Relaxed structures: LiC

In LiC, one C atom in 16 was replaced by Ga or As. All runs used one cell of 32 atoms, in which the atoms and the lattice relaxed.

LiC (Immm), relaxed in PBE (VASP):
{"group": "Immm", "cell": {"a": 3.627, "b": 4.829, "c": 5.366}, "sites": [["C", "4g", 0, 0.1304, 0], ["Li", "4j", 0, 0.5, 0.2381]]}

LiC (Immm), relaxed in r2SCAN (VASP):
{"group": "Immm", "cell": {"a": 3.613, "b": 4.83, "c": 5.366}, "sites": [["C", "4g", 0, 0.1296, 0], ["Li", "4j", 0, 0.5, 0.239]]}

Ga substituting for C in LiC (Immm), 1 in 16, spin-polarized, relaxed in PBE (VASP) (doubtful):
{"group": "Imm2", "cell": {"a": 7.376, "b": 10.821, "c": 9.863}, "sites": [["C", "2a", 0, 0, 0.0846], ["C", "2a", 0, 0, 0.426], ["C", "2a", 0, 0, 0.9571], ["C", "2b", 0, 0.5, 0.0518], ["C", "2b", 0, 0.5, 0.4273], ["C", "2b", 0, 0.5, 0.5552], ["C", "2b", 0, 0.5, 0.924], ["C", "8e", 0.2476, 0.2449, 0.6797], ["C", "8e", 0.2481, 0.2444, 0.8078], ["Ga", "2a", 0, 0, 0.6081], ["Li", "4d", 0, 0.1233, 0.2606], ["Li", "4d", 0, 0.1403, 0.8062], ["Li", "4d", 0, 0.3821, 0.74], ["Li", "4d", 0, 0.383, 0.2382], ["Li", "8e", 0.2414, 0.3675, 0.5016], ["Li", "8e", 0.2485, 0.3702, 0.9799]]}

Ga substituting for C in LiC (Immm), 1 in 16, spin-polarized, relaxed in r2SCAN (VASP):
{"group": "Imm2", "cell": {"a": 7.352, "b": 10.833, "c": 9.864}, "sites": [["C", "2a", 0, 0, 0.0837], ["C", "2a", 0, 0, 0.426], ["C", "2a", 0, 0, 0.957], ["C", "2b", 0, 0.5, 0.0517], ["C", "2b", 0, 0.5, 0.428], ["C", "2b", 0, 0.5, 0.5551], ["C", "2b", 0, 0.5, 0.9247], ["C", "8e", 0.2479, 0.2444, 0.8077], ["C", "8e", 0.2485, 0.2458, 0.6804], ["Ga", "2a", 0, 0, 0.6065], ["Li", "4d", 0, 0.1238, 0.2602], ["Li", "4d", 0, 0.1395, 0.8044], ["Li", "4d", 0, 0.3815, 0.7401], ["Li", "4d", 0, 0.3825, 0.2387], ["Li", "8e", 0.2424, 0.3684, 0.5017], ["Li", "8e", 0.2476, 0.3703, 0.9803]]}
